Cubic ZrV3C4 from first principles

This crystal was derived from TaC (Fm-3m) by replacing 75% of the Ta by V in an ordered pattern, then replacing Ta by Zr.

Our DFT code relaxed the cell in PBEsol, with our DFT code's soft PAW datasets, plane waves to 420 eV, Gaussian smearing of 0.1 eV. A copy was also relaxed with the hybrid HSE06 (our DFT code) and the machine-learned potential PET-OMAD-S.

Computing times, on virtual CPUs of a shared AMD EPYC server
Method | k-points | One run
PBEsol (our DFT code) | 9×9×9 | 10 s on 1 CPU
r2SCAN (VASP) | 9×9×9 | not given
r2SCAN-L (VASP) | 9×9×9 | not given
HSE06 (our DFT code) | 7×7×7 | 35 s on 2 CPUs
RPA@r2SCAN (VASP) | n/a | not given
PET-OMAD-S | n/a | under 1 s on 1 CPU
PBEsol+DMFT (w2dynamics) | 16×16×16 | not given
One run is the wall time to compute the 8-atom cell from scratch, at fixed geometry with those k-points, plus any analysis of its bands, orbitals and charges, which differs between methods. The RPA's time for a cell covers about twenty starts of its program, on the primitive cell and several k-meshes, which count as one run. DMFT's k-points and times are for primitive cells, which can have fewer atoms, and one run covers its bands and all the iterations of its loop.

The formation energy's elemental references include diamond-cubic C. HSE06 tends to make a metal's bands too wide and its moments too large, so a GGA is often nearer to measurement. The density of states is a broadened average over interpolated bands, and can be 20% or more from the value at the Fermi level itself.

The crystal is cubic (Pm-3m). Its primitive cell in fractional coordinates:
a, b, c = 4.278, 4.278, 4.278 Å; α, β, γ = 90°, 90°, 90°
C 0.5 0.5 0.5
C 0.5 0 0
C 0 0.5 0
C 0 0 0.5
V 0 0 0
V 0 0.5 0.5
V 0.5 0 0.5
Zr 0.5 0.5 0

Formation energy (eV/atom): PBEsol gives −0.450, HSE06 gives −0.471, PET-OMAD-S gives −0.476
Volume per atom (Å³): PBEsol gives 9.78, HSE06 gives 9.77, PET-OMAD-S gives 9.78
Bulk modulus (GPa): PBEsol gives 285, HSE06 gives 298, PET-OMAD-S gives 273
Density of states at E_F (states/eV per atom): PBEsol gives 0.54, HSE06 gives 0.40
Shear modulus (GPa): PBEsol gives 195, HSE06 gives 212, PET-OMAD-S gives 169
Debye temperature from elasticity (K): PBEsol gives 865, HSE06 gives 899, PET-OMAD-S gives 807

It has no band gap in PBEsol, and the states at the Fermi level are mainly V d. It has none in HSE06 either. Dynamical mean-field theory (PBEsol+DMFT in w2dynamics; U = 4.9 eV and J = 0.64 eV on V d) describes the paramagnet at 600 K. Such results depend on U and J. The paramagnet is a Fermi liquid. It has a mass enhancement of 1.2 and no large unscreened d moment.

At 0 K, PBEsol finds no imaginary vibration at the zone centre, though PET-OMAD-S finds it unstable, with imaginary vibration in a supercell of 64 atoms (down to 96i cm⁻¹). The RPA's numerical error is about 5 meV per atom in a crystal with a clear gap and 15 in one without, or at times three times that, so it doesn't resolve smaller differences. In RPA@r2SCAN (VASP), at the PBEsol geometry and so with some strain energy, this crystal's formation energy from the elements is −0.439 eV/atom.